Relaxed structures: HAsS3

In HAsS3, every S atom was replaced by O, Se or Te. Each began in the structure of HAsS3, and the atoms and the lattice relaxed within its symmetry.

HAsO3 (R-3), unstable to distortion according to a learned potential, relaxed in PBE+D3(BJ) (GPAW):
{"group": "R-3", "cell": {"a": 4.643, "c": 14.593}, "sites": [["As", "6c", 0, 0, 0.3339], ["H", "6c", 0, 0, 0.0725], ["O", "18f", 0.0002, 0.3327, 0.7381]]}

HAsSe3 (R-3), held on the lattice of HAsS3, relaxed in PBE+D3(BJ) (GPAW):
{"group": "R-3", "cell": {"a": 5.669, "c": 17.498}, "sites": [["As", "6c", 0, 0, 0.3383], ["H", "6c", 0, 0, 0.0776], ["Se", "18f", 0.0022, 0.6579, 0.4293]]}
